Computed properties of Al10As3P5Sb2 (Pm)

This crystal was derived from In5As4Sb (R-3m; itself made from InAs by substitution) by replacing In by Al, then replacing 62.5% of the As by P in an ordered pattern.

Method
Structure relaxed by PBEsol in the program VASP. Also run on that structure: the hybrid HSE06 (VASP). Relaxed separately: the machine-learned potential PET-OMat-S.

Computing times, on virtual CPUs of a shared Intel Xeon server
Method | k-points | One run
PBEsol (VASP) | 12×7×3 | 4.4 min on 2 CPUs
r2SCAN (VASP) | 12×7×3 | 3.7 min on 8 CPUs
r2SCAN-L (VASP) | 12×7×3 | 2.7 min on 8 CPUs
HSE06 (VASP) | 12×6×4 | 2.3 h on 16 CPUs
PET-OMat-S | n/a | under 1 s on 1 CPU
One run is the wall time to compute the 20-atom cell from scratch, at fixed geometry with those k-points, plus any analysis of its bands, orbitals and charges, which differs between methods. HSE06 (VASP) takes its exact exchange from every second k-point along each axis.

The formation energy's elemental references include orthorhombic P. HSE06 tends to make a metal's bands too wide and its moments too large, so a GGA is often nearer to measurement. The density of states is a broadened average over interpolated bands, and can be 20% or more from the value at the Fermi level itself.

Structure
The crystal is monoclinic (Pm). Its primitive cell in fractional coordinates:
a, b, c = 3.644, 6.329, 15.78 Å; α, β, γ = 97.53°, 90°, 90°
P 0 0.0914 0.2842
P 0 0.9072 0.7137
P 0.5 0.4032 0.7126
P 0 0.3025 0.9048
P 0 0.6973 0.0937
As 0.5 0.5974 0.2906
As 0.5 0.7998 0.9016
As 0.5 0.1989 0.0953
Al 0 0.808 0.3749
Al 0.5 0.2719 0.3676
Al 0 0.2093 0.6318
Al 0.5 0.7139 0.6338
Al 0.5 0.1174 0.8151
Al 0 0.59 0.8106
Al 0 0.9977 0.9983
Al 0.5 0.5013 0.9991
Al 0.5 0.8854 0.1829
Al 0 0.4052 0.1862
Sb 0.5 0.005 0.5024
Sb 0 0.4972 0.5007

Properties
Formation energy (eV/atom): PBEsol gives −0.254, PET-OMat-S gives −0.230
Volume per atom (Å³): PBEsol gives 18.04, PET-OMat-S gives 18.52
Bulk modulus (GPa): PET-OMat-S gives 79
Density of states within 0.4 eV of E_F (states/eV per atom): PBEsol gives 0.29, HSE06 gives 0.19

It has no band gap in PBEsol. It has none in HSE06 either.

Stability
At 0 K, PET-OMat-S finds no imaginary vibration in a supercell of 80 atoms. Its PBEsol energy of mixing from Al5As4Sb and Al5P4Sb in the R-3m structure is +8 meV/atom.